Relaxed structures: LiTlZrF6

Biaxial strain was applied to LiTlZrF6 in the (0001) plane. Positive strain is tensile. The atoms and the rest of the lattice relaxed, so that the only stress is the imposed one.

LiTlZrF6 (P312), relaxed in BEEF-vdW (VASP):
{"group": "P312", "cell": {"a": 5.55, "c": 6.235}, "sites": [["F", "6l", 0.3409, 0.0566, 0.8165], ["Li", "1a", 0, 0, 0], ["Tl", "1d", "1/3", "2/3", 0.5], ["Zr", "1e", "2/3", "1/3", 0]]}

LiTlZrF6 (P312), relaxed in AM05 (SIESTA):
{"group": "P312", "cell": {"a": 5.522, "c": 5.987}, "sites": [["F", "6l", 0.3427, 0.0577, 0.8104], ["Li", "1a", 0, 0, 0], ["Tl", "1d", "1/3", "2/3", 0.5], ["Zr", "1e", "2/3", "1/3", 0]]}

LiTlZrF6 (P312), -3% biaxial strain in the (0001) plane, relaxed in r2SCAN (our DFT code):
{"group": "P312", "cell": {"a": 5.252, "c": 6.242}, "sites": [["F", "6l", 0.3314, 0.0406, 0.8179], ["Li", "1a", 0, 0, 0], ["Tl", "1d", "1/3", "2/3", 0.5], ["Zr", "1e", "2/3", "1/3", 0]]}

LiTlZrF6 (P312), -3% biaxial strain in the (0001) plane, relaxed in PBEsol (our DFT code):
{"group": "P312", "cell": {"a": 5.278, "c": 6.167}, "sites": [["F", "6l", 0.3338, 0.0437, 0.8156], ["Li", "1a", 0, 0, 0], ["Tl", "1d", "1/3", "2/3", 0.5], ["Zr", "1e", "2/3", "1/3", 0]]}

LiTlZrF6 (P312), -3% biaxial strain in the (0001) plane, relaxed in BEEF-vdW (VASP):
{"group": "P312", "cell": {"a": 5.384, "c": 6.42}, "sites": [["F", "6l", 0.3356, 0.0468, 0.8203], ["Li", "1a", 0, 0, 0], ["Tl", "1d", "1/3", "2/3", 0.5], ["Zr", "1e", "2/3", "1/3", 0]]}

LiTlZrF6 (P312), -3% biaxial strain in the (0001) plane, relaxed in AM05 (SIESTA):
{"group": "P312", "cell": {"a": 5.357, "c": 6.177}, "sites": [["F", "6l", 0.3369, 0.0486, 0.8146], ["Li", "1a", 0, 0, 0], ["Tl", "1d", "1/3", "2/3", 0.5], ["Zr", "1e", "2/3", "1/3", 0]]}

LiTlZrF6 (P312), -1.5% biaxial strain in the (0001) plane, relaxed in r2SCAN (our DFT code):
{"group": "P312", "cell": {"a": 5.333, "c": 6.145}, "sites": [["F", "6l", 0.334, 0.0462, 0.8158], ["Li", "1a", 0, 0, 0], ["Tl", "1d", "1/3", "2/3", 0.5], ["Zr", "1e", "2/3", "1/3", 0]]}

LiTlZrF6 (P312), -1.5% biaxial strain in the (0001) plane, relaxed in PBEsol (our DFT code):
{"group": "P312", "cell": {"a": 5.36, "c": 6.074}, "sites": [["F", "6l", 0.3365, 0.0487, 0.8135], ["Li", "1a", 0, 0, 0], ["Tl", "1d", "1/3", "2/3", 0.5], ["Zr", "1e", "2/3", "1/3", 0]]}

LiTlZrF6 (P312), -1.5% biaxial strain in the (0001) plane, relaxed in BEEF-vdW (VASP):
{"group": "P312", "cell": {"a": 5.467, "c": 6.329}, "sites": [["F", "6l", 0.3382, 0.0519, 0.8185], ["Li", "1a", 0, 0, 0], ["Tl", "1d", "1/3", "2/3", 0.5], ["Zr", "1e", "2/3", "1/3", 0]]}

LiTlZrF6 (P312), -1.5% biaxial strain in the (0001) plane, relaxed in AM05 (SIESTA):
{"group": "P312", "cell": {"a": 5.44, "c": 6.085}, "sites": [["F", "6l", 0.3396, 0.0534, 0.8127], ["Li", "1a", 0, 0, 0], ["Tl", "1d", "1/3", "2/3", 0.5], ["Zr", "1e", "2/3", "1/3", 0]]}

LiTlZrF6 (P312), +1.5% biaxial strain in the (0001) plane, relaxed in r2SCAN (our DFT code):
{"group": "P312", "cell": {"a": 5.496, "c": 5.948}, "sites": [["F", "6l", 0.3397, 0.056, 0.811], ["Li", "1a", 0, 0, 0], ["Tl", "1d", "1/3", "2/3", 0.5], ["Zr", "1e", "2/3", "1/3", 0]]}

LiTlZrF6 (P312), +1.5% biaxial strain in the (0001) plane, relaxed in PBEsol (our DFT code):
{"group": "P312", "cell": {"a": 5.523, "c": 5.89}, "sites": [["F", "6l", 0.3425, 0.0573, 0.8094], ["Li", "1a", 0, 0, 0], ["Tl", "1d", "1/3", "2/3", 0.5], ["Zr", "1e", "2/3", "1/3", 0]]}

LiTlZrF6 (P312), +1.5% biaxial strain in the (0001) plane, relaxed in BEEF-vdW (VASP):
{"group": "P312", "cell": {"a": 5.634, "c": 6.142}, "sites": [["F", "6l", 0.3439, 0.0608, 0.8144], ["Li", "1a", 0, 0, 0], ["Tl", "1d", "1/3", "2/3", 0.5], ["Zr", "1e", "2/3", "1/3", 0]]}

LiTlZrF6 (P312), +1.5% biaxial strain in the (0001) plane, relaxed in AM05 (SIESTA):
{"group": "P312", "cell": {"a": 5.606, "c": 5.894}, "sites": [["F", "6l", 0.3459, 0.0613, 0.8084], ["Li", "1a", 0, 0, 0], ["Tl", "1d", "1/3", "2/3", 0.5], ["Zr", "1e", "2/3", "1/3", 0]]}

LiTlZrF6 (P312), +3% biaxial strain in the (0001) plane, relaxed in r2SCAN (our DFT code):
{"group": "P312", "cell": {"a": 5.577, "c": 5.848}, "sites": [["F", "6l", 0.3429, 0.06, 0.8085], ["Li", "1a", 0, 0, 0], ["Tl", "1d", "1/3", "2/3", 0.5], ["Zr", "1e", "2/3", "1/3", 0]]}

LiTlZrF6 (P312), +3% biaxial strain in the (0001) plane, relaxed in PBEsol (our DFT code):
{"group": "P312", "cell": {"a": 5.605, "c": 5.797}, "sites": [["F", "6l", 0.3458, 0.0608, 0.8073], ["Li", "1a", 0, 0, 0], ["Tl", "1d", "1/3", "2/3", 0.5], ["Zr", "1e", "2/3", "1/3", 0]]}

LiTlZrF6 (P312), +3% biaxial strain in the (0001) plane, relaxed in BEEF-vdW (VASP):
{"group": "P312", "cell": {"a": 5.717, "c": 6.05}, "sites": [["F", "6l", 0.347, 0.0647, 0.8123], ["Li", "1a", 0, 0, 0], ["Tl", "1d", "1/3", "2/3", 0.5], ["Zr", "1e", "2/3", "1/3", 0]]}

LiTlZrF6 (P312), +3% biaxial strain in the (0001) plane, relaxed in AM05 (SIESTA):
{"group": "P312", "cell": {"a": 5.688, "c": 5.795}, "sites": [["F", "6l", 0.3493, 0.0642, 0.8062], ["Li", "1a", 0, 0, 0], ["Tl", "1d", "1/3", "2/3", 0.5], ["Zr", "1e", "2/3", "1/3", 0]]}

LiTlZrF6 (P312), +3% biaxial strain in the (0001) plane, other dimensions held, relaxed in r2SCAN (our DFT code):
{"group": "P312", "cell": {"a": 5.577, "c": 6.047}, "sites": [["F", "6l", 0.344, 0.0582, 0.8143], ["Li", "1a", 0, 0, 0], ["Tl", "1d", "1/3", "2/3", 0.5], ["Zr", "1e", "2/3", "1/3", 0]]}

LiTlZrF6 (P312), +3% biaxial strain in the (0001) plane, other dimensions held, relaxed in PBEsol (our DFT code):
{"group": "P312", "cell": {"a": 5.605, "c": 5.981}, "sites": [["F", "6l", 0.3468, 0.0595, 0.8126], ["Li", "1a", 0, 0, 0], ["Tl", "1d", "1/3", "2/3", 0.5], ["Zr", "1e", "2/3", "1/3", 0]]}

LiTlZrF6 (P312), +3% biaxial strain in the (0001) plane, other dimensions held, relaxed in BEEF-vdW (VASP):
{"group": "P312", "cell": {"a": 5.717, "c": 6.238}, "sites": [["F", "6l", 0.3478, 0.0638, 0.8173], ["Li", "1a", 0, 0, 0], ["Tl", "1d", "1/3", "2/3", 0.5], ["Zr", "1e", "2/3", "1/3", 0]]}

LiTlZrF6 (P312), +3% biaxial strain in the (0001) plane, other dimensions held, relaxed in AM05 (SIESTA):
{"group": "P312", "cell": {"a": 5.688, "c": 5.984}, "sites": [["F", "6l", 0.3501, 0.0634, 0.8116], ["Li", "1a", 0, 0, 0], ["Tl", "1d", "1/3", "2/3", 0.5], ["Zr", "1e", "2/3", "1/3", 0]]}
